Relaxed structures: LiVO3

The amount of Pb in LiVO3 was varied, by putting it in place of one Li atom in cells of 40 and 20 atoms. In each cell the atoms and the lattice relaxed.

LiVO3 (R-3), relaxed in PBEsol (VASP):
{"group": "R-3", "cell": {"a": 4.884, "c": 13.958}, "sites": [["Li", "6c", 0, 0, 0.1452], ["O", "18f", 0.0066, 0.3734, 0.9235], ["V", "6c", 0, 0, 0.3583]]}

LiVO3 (R-3), relaxed in rSCAN (VASP):
{"group": "R-3", "cell": {"a": 4.893, "c": 13.947}, "sites": [["Li", "6c", 0, 0, 0.1454], ["O", "18f", 0.0067, 0.6338, 0.9233], ["V", "6c", 0, 0, 0.3586]]}

Pb substituting for Li in LiVO3 (R-3), 12.5% Pb, spin-polarized, relaxed in PBEsol (VASP):
{"group": "R3", "cell": {"a": 9.913, "c": 14.495}, "sites": [["Li", "3a", 0, 0, 0.8592], ["Li", "9b", 0.0008, 0.5103, 0.1452], ["Li", "9b", 0.1684, 0.3556, 0.1907], ["O", "9b", 0.0007, 0.1866, 0.9281], ["O", "9b", 0.0026, 0.7963, 0.0633], ["O", "9b", 0.0053, 0.6549, 0.5768], ["O", "9b", 0.0113, 0.8538, 0.7403], ["O", "9b", 0.0259, 0.352, 0.7504], ["O", "9b", 0.0339, 0.1767, 0.5912], ["O", "9b", 0.1623, 0.0068, 0.2693], ["O", "9b", 0.1711, 0.1466, 0.4122], ["Pb", "3a", 0, 0, 0.1414], ["V", "3a", 0, 0, 0.3651], ["V", "3a", 0, 0, 0.6509], ["V", "9b", 0.0003, 0.5092, 0.6392], ["V", "9b", 0.0158, 0.4979, 0.3546]]}

Pb substituting for Li in LiVO3 (R-3), 25% Pb, spin-polarized, relaxed in PBEsol (VASP):
20
Lattice="-4.9506 0 0 2.4753 -4.2874 0 -2.4753 -1.4291 10.3193" pbc="T T T"
O -0.555 -4.262 0.726
O -3.458 -2.637 0.726
O -0.938 -1.676 0.726
Pb -2.475 -4.287 2.181
O 0.937 -4.431 4.222
O -1.831 -2.883 4.222
O -4.057 -1.26 4.222
Li 0 -2.858 4.898
V -2.475 -1.429 4.989
V -2.475 -4.287 5.626
O -0.854 -4.375 6.313
O -3.21 -2.839 6.313
O -5.838 -1.36 6.313
Li -4.951 -2.858 7.477
Li -2.475 -1.429 7.956
O -4.049 -4.121 8.901
O -1.544 -3.007 8.901
O -4.308 -1.446 8.901
V -2.475 -4.287 9.644
V -4.951 -2.858 10.257

Pb substituting for Li in LiVO3 (R-3), 25% Pb, spin-polarized, relaxed in rSCAN (VASP):
20
Lattice="-4.9704 0 0 2.4852 -4.3045 0 -2.4852 -1.4348 10.2813" pbc="T T T"
O -0.54 -4.281 0.729
O -3.479 -2.632 0.729
O -0.952 -1.697 0.729
Pb -2.485 -4.304 2.272
O 0.954 -4.438 4.196
O -1.835 -2.912 4.196
O -4.089 -1.259 4.196
Li 0 -2.87 4.813
V -2.485 -1.435 4.992
V -2.485 -4.304 5.608
O -0.864 -4.379 6.293
O -3.231 -2.863 6.293
O -5.846 -1.367 6.293
Li -4.97 -2.87 7.418
Li -2.485 -1.435 7.906
O -4.058 -4.135 8.862
O -1.552 -3.027 8.862
O -4.331 -1.447 8.862
V -2.485 -4.304 9.603
V -4.97 -2.87 10.244
